Monoclinic Cu2HgGeS3Se from first principles

The starting structure is a calculated one from the Open Quantum Materials Database.

Structure relaxed by HSE06 in our DFT code. Also run on that structure: r2SCAN+SOC (our DFT code). Relaxed separately: r2SCAN (our DFT code).

Computing times, on virtual CPUs of a shared AMD EPYC server
Method | k-points | One run
HSE06 (our DFT code) | 5×5×5 | 90 s on 4 CPUs
HSE06 (VASP) | 3×3×3 | not given
r2SCAN (our DFT code) | 5×5×5 | 94 s on 1 CPU
r2SCAN+SOC (our DFT code) | 5×5×5 | 2.4 min on 2 CPUs
TM (VASP) | 5×5×5 | not given
HISS (our DFT code) | 3×3×3 | 1.9 min on 1 CPU
One run is the wall time to compute the 8-atom cell from scratch, at fixed geometry with those k-points, plus any analysis of its bands, orbitals and charges, which differs between methods. Semilocal runs correct the energies, forces and stresses of HSE06 (VASP) and HISS (our DFT code) for a coarse k-mesh, and a single run's time leaves them out.

The formation energy's elemental references include the S8 molecule.

Property | Method and value
Band gap (eV) | HSE06 gives 1.01, r2SCAN gives 0.23, r2SCAN+SOC gives 0.25
Formation energy (eV/atom) | HSE06 gives −0.396, r2SCAN gives −0.370
Volume per atom (Å³) | HSE06 gives 20.95, r2SCAN gives 20.68

In HSE06 the gap is direct. The hybrid HISS in our DFT code disagrees on the band gap, giving 1.47 eV.

At 0 K, PBEsol in our DFT code finds no imaginary vibration at the zone centre.

The crystal is monoclinic (Cm). Its primitive cell in JSON:
{"lattice_angstrom": [[3.9591, -3.9422, -0.0051], [3.9591, 3.9422, -0.0051], [-3.9052, 0.0, 5.3754]], "species": ["S", "S", "S", "Cu", "Cu", "Ge", "Se", "Hg"], "fractional": [[0.8923, 0.8923, 0.7436], [0.0847, 0.6357, 0.2236], [0.6357, 0.0847, 0.2236], [0.7661, 0.2369, 0.0004], [0.2369, 0.7661, 0.0004], [0.9838, 0.9838, 0.4817], [0.3535, 0.3535, 0.7604], [0.4929, 0.4929, 0.4861]]}